Relaxed structures: YSc2Pd4In

Films of YSc2Pd4In with (10-10) faces were cut to different thicknesses. Each has the bulk's composition, and bare surfaces. Indices refer to the conventional cell of the ordered crystal (R-3m). The in-plane lattice was held at the bulk's, and all atoms relaxed.

YSc2Pd4In (R-3m), relaxed in r2SCAN+D3(BJ):
{"group": "R-3m", "cell": {"a": 4.685, "c": 22.993}, "sites": [["In", "3b", 0, 0, 0.5], ["Pd", "6c", 0, 0, 0.1239], ["Pd", "6c", 0, 0, 0.3773], ["Sc", "6c", 0, 0, 0.2443], ["Y", "3a", 0, 0, 0]]}

The (10-10) surface of YSc2Pd4In (R-3m), 4.0 Å film, relaxed in r2SCAN:
24
Lattice="23.1533 0 0 0 4.7138 0 0 0 15.699" pbc="T T F"
Y 7.588 2.357 6.088
Sc 13.221 2.357 6.437
Pd 10.478 2.357 6.481
Sc 1.875 2.357 6.737
Pd 4.823 2.357 6.712
In 19.4 2.357 6.697
Pd 16.659 2.357 6.952
Pd 22.365 2.357 7.111
Pd 12.48 0 7.631
Pd 6.748 0 7.652
Sc 9.683 0 7.736
In 3.859 0 7.849
Y 15.436 0 7.849
Pd 0.97 0 8.047
Sc 21.188 0 7.963
Pd 18.391 0 8.068
Pd 8.506 2.357 8.588
Pd 14.212 2.357 8.747
Pd 2.895 2.357 8.987
Sc 5.843 2.357 8.962
In 11.471 2.357 9.001
Pd 20.393 2.357 9.218
Sc 17.65 2.357 9.262
Y 0.13 2.357 9.611

The (10-10) surface of YSc2Pd4In (R-3m), 4.0 Å film, relaxed in PBEsol:
24
Lattice="22.9435 0 0 0 4.6747 0 0 0 15.699" pbc="T T F"
Y 7.528 2.337 6.106
Sc 13.131 2.337 6.435
Pd 10.403 2.337 6.496
Sc 1.843 2.337 6.719
Pd 4.792 2.337 6.741
In 19.217 2.337 6.694
Pd 16.5 2.337 6.957
Pd 22.148 2.337 7.114
Pd 12.367 0 7.608
Pd 6.692 0 7.669
Sc 9.601 0 7.736
In 3.824 0 7.849
Y 15.296 0 7.849
Pd 0.956 0 8.03
Sc 20.991 0 7.963
Pd 18.224 0 8.091
Pd 8.443 2.337 8.585
Pd 14.092 2.337 8.742
Pd 2.856 2.337 8.958
Sc 5.805 2.337 8.98
In 11.374 2.337 9.004
Pd 20.189 2.337 9.202
Sc 17.461 2.337 9.264
Y 0.12 2.337 9.593

The (10-10) surface of YSc2Pd4In (R-3m), 5.4 Å film, relaxed in r2SCAN:
32
Lattice="23.1533 0 0 0 4.7138 0 0 0 17.0484" pbc="T T F"
Y 7.62 2.357 6.372
Pd 16.836 2.357 6.517
Sc 13.167 2.357 6.553
In 19.561 2.357 6.712
Pd 10.471 2.357 6.777
Pd 4.865 2.357 6.886
Sc 1.925 2.357 7.07
Y 15.549 0 7.197
Pd 22.335 2.357 7.227
Pd 18.394 0 7.54
Pd 12.539 0 7.565
In 3.912 0 7.711
Sc 9.702 0 7.769
Pd 6.877 0 7.952
Sc 21.201 0 7.98
Pd 0.938 0 8.115
Pd 14.498 2.357 8.933
Pd 8.559 2.357 9.097
Sc 17.388 2.357 9.068
Sc 5.733 2.357 9.279
In 11.523 2.357 9.338
Pd 2.896 2.357 9.484
Pd 20.195 2.357 9.508
Pd 16.254 0 9.822
Y 23.04 2.357 9.852
Sc 13.51 0 9.979
Pd 10.571 0 10.163
Pd 4.964 0 10.272
In 19.027 0 10.336
Sc 2.269 0 10.495
Pd 21.753 0 10.531
Y 7.816 0 10.677

The (10-10) surface of YSc2Pd4In (R-3m), 5.4 Å film, relaxed in PBEsol:
32
Lattice="22.9435 0 0 0 4.6747 0 0 0 17.0484" pbc="T T F"
Y 7.524 2.337 6.389
Sc 13.021 2.337 6.539
Pd 16.661 2.337 6.57
In 19.373 2.337 6.718
Pd 10.361 2.337 6.773
Pd 4.811 2.337 6.921
Sc 1.889 2.337 7.027
Y 15.373 0 7.228
Pd 22.132 2.337 7.228
Pd 12.416 0 7.619
Pd 18.193 0 7.554
In 3.845 0 7.737
Sc 9.6 0 7.751
Pd 6.799 0 7.971
Sc 20.999 0 7.962
Pd 0.931 0 8.149
Pd 14.365 2.337 8.9
Pd 8.497 2.337 9.077
Sc 17.24 2.337 9.087
Sc 5.696 2.337 9.297
In 11.451 2.337 9.312
Pd 2.879 2.337 9.43
Pd 20.046 2.337 9.494
Pd 16.108 0 9.821
Y 22.866 2.337 9.82
Sc 13.407 0 10.021
Pd 10.485 0 10.127
Pd 4.935 0 10.275
In 18.866 0 10.331
Sc 2.274 0 10.509
Pd 21.578 0 10.478
Y 7.772 0 10.66

The (10-10) surface of YSc2Pd4In (R-3m), 6.7 Å film, relaxed in r2SCAN:
40
Lattice="23.1533 0 0 0 4.7138 0 0 0 18.3979" pbc="T T F"
Y 7.66 2.357 6.35
Sc 1.947 2.357 6.564
Pd 4.844 2.357 6.71
Pd 10.485 2.357 6.746
Sc 13.286 2.357 6.681
Pd 16.579 2.357 6.73
In 19.347 2.357 6.66
Pd 22.181 2.357 6.689
In 3.913 0 7.672
Y 15.546 0 7.7
Sc 21.216 0 7.724
Pd 1.083 0 7.827
Pd 6.832 0 7.879
Sc 9.747 0 7.886
Pd 12.624 0 7.904
Pd 18.496 0 8.026
Pd 2.831 2.357 9.026
Pd 8.543 2.357 9.104
Y 0 2.357 9.199
Sc 5.697 2.357 9.167
In 11.577 2.357 9.199
Sc 17.456 2.357 9.231
Pd 14.61 2.357 9.294
Pd 20.322 2.357 9.372
Pd 4.657 0 10.372
Pd 10.529 0 10.494
Sc 13.407 0 10.512
Pd 16.321 0 10.519
Pd 22.07 0 10.571
Sc 1.938 0 10.674
Y 7.607 0 10.698
In 19.24 0 10.726
Pd 0.972 2.357 11.709
In 3.806 2.357 11.738
Pd 6.575 2.357 11.668
Sc 9.867 2.357 11.717
Pd 12.669 2.357 11.652
Pd 18.31 2.357 11.688
Sc 21.206 2.357 11.834
Y 15.494 2.357 12.048

The (10-10) surface of YSc2Pd4In (R-3m), 6.7 Å film, relaxed in PBEsol:
40
Lattice="22.9435 0 0 0 4.6747 0 0 0 18.3979" pbc="T T F"
Y 7.585 2.337 6.375
Sc 1.919 2.337 6.57
Pd 4.802 2.337 6.744
Sc 13.163 2.337 6.69
In 19.175 2.337 6.665
Pd 21.985 2.337 6.718
Pd 10.386 2.337 6.766
Pd 16.427 2.337 6.753
In 3.864 0 7.709
Y 15.388 0 7.712
Sc 21.012 0 7.749
Pd 1.047 0 7.831
Pd 6.76 0 7.898
Sc 9.647 0 7.897
Pd 12.492 0 7.904
Pd 18.294 0 8.003
Pd 2.802 2.337 9.022
Pd 8.471 2.337 9.111
Y 0 2.337 9.199
Sc 5.65 2.337 9.178
In 11.472 2.337 9.199
Sc 17.293 2.337 9.22
Pd 14.472 2.337 9.287
Pd 20.141 2.337 9.376
Pd 4.649 0 10.395
Pd 10.452 0 10.494
Sc 13.297 0 10.501
Pd 16.183 0 10.5
Sc 1.931 0 10.649
Pd 21.896 0 10.567
Y 7.556 0 10.686
In 19.08 0 10.689
Pd 6.517 2.337 11.645
Pd 12.558 2.337 11.632
Pd 0.958 2.337 11.68
In 3.769 2.337 11.733
Sc 9.781 2.337 11.708
Pd 18.142 2.337 11.654
Sc 21.025 2.337 11.828
Y 15.359 2.337 12.023

The (10-10) surface of YSc2Pd4In (R-3m), 6.7 Å film, relaxed in r2SCAN+D3(BJ):
40
Lattice="22.991 0 0 0 4.6853 0 0 0 18.3979" pbc="T T F"
Y 7.615 2.343 6.326
Sc 1.934 2.343 6.551
Pd 4.82 2.343 6.697
Pd 10.427 2.343 6.733
Sc 13.209 2.343 6.669
Pd 16.458 2.343 6.727
In 19.215 2.343 6.651
Pd 22.04 2.343 6.682
In 3.884 0 7.661
Y 15.44 0 7.708
Sc 21.069 0 7.715
Pd 1.071 0 7.826
Pd 6.786 0 7.866
Sc 9.683 0 7.875
Pd 12.543 0 7.908
Pd 18.37 0 8.043
Pd 2.82 2.343 9.026
Pd 8.497 2.343 9.092
Y 0 2.343 9.199
Sc 5.662 2.343 9.16
In 11.496 2.343 9.199
Sc 17.329 2.343 9.238
Pd 14.494 2.343 9.306
Pd 20.171 2.343 9.372
Pd 4.621 0 10.355
Pd 10.448 0 10.49
Sc 13.308 0 10.523
Pd 16.205 0 10.532
Pd 21.92 0 10.572
Sc 1.922 0 10.683
Y 7.551 0 10.69
In 19.107 0 10.737
Pd 0.951 2.343 11.715
In 3.776 2.343 11.747
Pd 6.533 2.343 11.671
Sc 9.782 2.343 11.729
Pd 12.564 2.343 11.665
Pd 18.171 2.343 11.701
Sc 21.057 2.343 11.847
Y 15.376 2.343 12.072
